Relaxed structures: GaN

Biaxial strain was applied to GaN in the (10-10) plane. Positive strain is tensile. The atoms and the rest of the lattice relaxed, so that the only stress is the imposed one.

GaN (P63mc), +0.8% biaxial strain in the (10-10) plane, relaxed in PBE (VASP):
{"group": "Cmc2_1", "cell": {"a": 3.245, "b": 5.55, "c": 5.286}, "sites": [["Ga", "4a", 0, 0.333, 0.4996], ["N", "4a", 0, 0.3321, 0.8754]]}

GaN (P63mc), +1.6% biaxial strain in the (10-10) plane, relaxed in PBE (VASP):
{"group": "Cmc2_1", "cell": {"a": 3.27, "b": 5.525, "c": 5.328}, "sites": [["Ga", "4a", 0, 0.3328, 0.4999], ["N", "4a", 0, 0.331, 0.8751]]}

GaN (P63mc), +2.4% biaxial strain in the (10-10) plane, relaxed in PBE (VASP):
{"group": "Cmc2_1", "cell": {"a": 3.296, "b": 5.502, "c": 5.37}, "sites": [["Ga", "4a", 0, 0.3325, 0.9998], ["N", "4a", 0, 0.3299, 0.6252]]}

GaN (P63mc), +2.4% biaxial strain in the (10-10) plane, other dimensions held, relaxed in PBE (VASP):
{"group": "Cmc2_1", "cell": {"a": 3.296, "b": 5.575, "c": 5.37}, "sites": [["Ga", "4a", 0, 0.3329, 0.0003], ["N", "4a", 0, 0.3312, 0.6247]]}
